Tetragonal VNbTiRu3 from first principles

VNbTiRu3 was modelled from TaNbWRu3 (P4mm; itself made from NbRu by substitution) by replacing Ta by V, then replacing W by Ti.

How was it computed?
Structure relaxed by r2SCAN in the program VASP. Relaxed separately: PBEsol (VASP) and the machine-learned potential MACE-MPA-0.

Computing times, on virtual CPUs of a shared Intel Xeon server
Method | k-points | One run
r2SCAN (VASP) | 13×13×4 | not given
r2SCAN (GPAW) | 13×13×4 | 2.7 min on 8 CPUs
PBEsol (VASP) | 13×13×4 | not given
MN15-L (VASP) | 13×13×4 | not given
MACE-MPA-0 | n/a | under 1 s on 1 CPU
One run is the wall time to compute the 6-atom cell from scratch, at fixed geometry with those k-points, plus any analysis of its bands, orbitals and charges, which differs between methods.

The density of states is a broadened average over interpolated bands, and can be 20% or more from the value at the Fermi level itself.

Where are the atoms?
The crystal is tetragonal (P4mm). Its primitive cell in POSCAR format:
VNbTiRu3
1.0
-3.0008 0 0
0 -3.0008 0
0 0 9.7011
Nb Ru V Ti
1 3 1 1
Direct
0 0 0.3342
0.5 0.5 0.1374
0.5 0.5 0.5212
0.5 0.5 0.8385
0 0 0.9954
0 0 0.6732

What does the calculation predict?
Property | r2SCAN | PBEsol | MACE-MPA-0
Formation energy (eV/atom) | −0.465 | −0.390 | −0.416
Volume per atom (Å³) | 14.56 | 14.23 | 14.81
Bulk modulus (GPa) | n/a | n/a | 220
Density of states at E_F (states/eV per atom) | 0.83 | 0.90 | n/a

It has no band gap in r2SCAN, and the states at the Fermi level are mainly Ru d, V d and Nb d.

What is known of its stability?
At 0 K, MACE-MPA-0 finds no imaginary vibration in a supercell of 24 atoms.